Crystal record: NbSi6C5Ge2 (R3m)

This crystal was modelled from SnSi6C5Ge2 (R3m; itself made from SiC by substitution) by replacing Sn by Nb.

How was it computed?
The geometry is from rev-vdW-DF2 (VASP, 520 eV cutoff) under symmetry constraints.

Computing times, on virtual CPUs of a shared server
Method | k-points | One run
rev-vdW-DF2 (VASP) | 11×11×11 | 3.5 min on 12 CPUs
r2SCAN+rVV10 (VASP) | 11×11×11 | 31 min on 12 CPUs
One run is the wall time to compute the 14-atom cell from scratch, at fixed geometry with those k-points, plus any analysis of its bands, orbitals and charges, which differs between methods.

A machine-learned potential finds that this structure, once disturbed, distorts and gains at least 76 meV per atom. The density of states is a broadened average over interpolated bands, and can be 20% or more from the value at the Fermi level itself. The formation energy's elemental references include diamond-cubic C.

Where are the atoms?
The crystal is trigonal (R3m). Its primitive cell in POSCAR format:
NbSi6C5Ge2
1.0
-1.5602 2.7024 0
1.5602 2.7024 0
-1.5602 -0.9008 -22.4299
C Si Ge Nb
5 6 2 1
Direct
0.985 0.03 0.0451
0.2809 0.4382 0.1572
0.5673 0.8654 0.2982
0.8634 0.2733 0.4099
0.1594 0.6812 0.5218
0.9557 0.0886 0.1329
0.5393 0.9213 0.382
0.8352 0.3296 0.4944
0.131 0.7379 0.6069
0.3924 0.2151 0.8227
0.6599 0.6802 0.0203
0.4351 0.1299 0.6948
0.697 0.606 0.909
0.2484 0.5033 0.2549

What does the calculation predict?
Formation energy (eV/atom): rev-vdW-DF2 gives 0.127
Volume per atom (Å³): rev-vdW-DF2 gives 13.51
Density of states within 0.4 eV of E_F (states/eV per atom): rev-vdW-DF2 gives 0.31

It has no band gap in rev-vdW-DF2. The tight-binding model GFN1-xTB disagrees on the volume per atom, giving 14.92 Å³.

What is known of its stability?
In rev-vdW-DF2 it is unstable against its elements.